Relaxed structures: TaRh3

In TaRh3, one Rh atom in 24 was replaced by V, Cr or Nb. All runs used one cell of 32 atoms, in which the atoms and the lattice relaxed.

V substituting for Rh in TaRh3 (Pm-3m), 1 in 24, spin-polarized, relaxed in r2SCAN:
{"group": "P4/mmm", "cell": {"a": 7.762, "c": 7.679}, "sites": [["Rh", "1b", 0, 0, 0.5], ["Rh", "1c", 0.5, 0.5, 0], ["Rh", "1d", 0.5, 0.5, 0.5], ["Rh", "2e", 0, 0.5, 0.5], ["Rh", "2f", 0, 0.5, 0], ["Rh", "8s", 0, 0.2491, 0.2437], ["Rh", "8t", 0.2495, 0.5, 0.2516], ["Ta", "4j", 0.256, 0.256, 0], ["Ta", "4k", 0.2489, 0.2489, 0.5], ["V", "1a", 0, 0, 0]]}

V substituting for Rh in TaRh3 (Pm-3m), 1 in 24, spin-polarized, relaxed in PBEsol:
{"group": "P4/mmm", "cell": {"a": 7.72, "c": 7.649}, "sites": [["Rh", "1b", 0, 0, 0.5], ["Rh", "1c", 0.5, 0.5, 0], ["Rh", "1d", 0.5, 0.5, 0.5], ["Rh", "2e", 0, 0.5, 0.5], ["Rh", "2f", 0, 0.5, 0], ["Rh", "8s", 0, 0.2491, 0.2442], ["Rh", "8t", 0.2495, 0.5, 0.2516], ["Ta", "4j", 0.255, 0.255, 0], ["Ta", "4k", 0.2491, 0.2491, 0.5], ["V", "1a", 0, 0, 0]]}

Cr substituting for Rh in TaRh3 (Pm-3m), 1 in 24, spin-polarized, relaxed in r2SCAN:
{"group": "P4/mmm", "cell": {"a": 7.754, "c": 7.688}, "sites": [["Cr", "1a", 0, 0, 0], ["Rh", "1b", 0, 0, 0.5], ["Rh", "1c", 0.5, 0.5, 0], ["Rh", "1d", 0.5, 0.5, 0.5], ["Rh", "2e", 0, 0.5, 0.5], ["Rh", "2f", 0, 0.5, 0], ["Rh", "8s", 0, 0.2493, 0.2458], ["Rh", "8t", 0.2496, 0.5, 0.2511], ["Ta", "4j", 0.2548, 0.2548, 0], ["Ta", "4k", 0.2489, 0.2489, 0.5]]}

Cr substituting for Rh in TaRh3 (Pm-3m), 1 in 24, spin-polarized, relaxed in PBEsol:
{"group": "P4/mmm", "cell": {"a": 7.709, "c": 7.656}, "sites": [["Cr", "1a", 0, 0, 0], ["Rh", "1b", 0, 0, 0.5], ["Rh", "1c", 0.5, 0.5, 0], ["Rh", "1d", 0.5, 0.5, 0.5], ["Rh", "2e", 0, 0.5, 0.5], ["Rh", "2f", 0, 0.5, 0], ["Rh", "8s", 0, 0.2489, 0.2454], ["Rh", "8t", 0.2495, 0.5, 0.2511], ["Ta", "4j", 0.2534, 0.2534, 0], ["Ta", "4k", 0.2492, 0.2492, 0.5]]}

Nb substituting for Rh in TaRh3 (Pm-3m), 1 in 24, relaxed in r2SCAN:
{"group": "P4/mmm", "cell": {"a": 7.78, "c": 7.712}, "sites": [["Nb", "1a", 0, 0, 0], ["Rh", "1b", 0, 0, 0.5], ["Rh", "1c", 0.5, 0.5, 0], ["Rh", "1d", 0.5, 0.5, 0.5], ["Rh", "2e", 0, 0.5, 0.5], ["Rh", "2f", 0, 0.5, 0], ["Rh", "8s", 0, 0.2519, 0.2476], ["Rh", "8t", 0.2497, 0.5, 0.2524], ["Ta", "4j", 0.2583, 0.2583, 0], ["Ta", "4k", 0.2488, 0.2488, 0.5]]}

Nb substituting for Rh in TaRh3 (Pm-3m), 1 in 24, relaxed in PBEsol:
{"group": "P4/mmm", "cell": {"a": 7.743, "c": 7.676}, "sites": [["Nb", "1a", 0, 0, 0], ["Rh", "1b", 0, 0, 0.5], ["Rh", "1c", 0.5, 0.5, 0], ["Rh", "1d", 0.5, 0.5, 0.5], ["Rh", "2e", 0, 0.5, 0.5], ["Rh", "2f", 0, 0.5, 0], ["Rh", "8s", 0, 0.2519, 0.2476], ["Rh", "8t", 0.2498, 0.5, 0.2523], ["Ta", "4j", 0.2579, 0.2579, 0], ["Ta", "4k", 0.2489, 0.2489, 0.5]]}
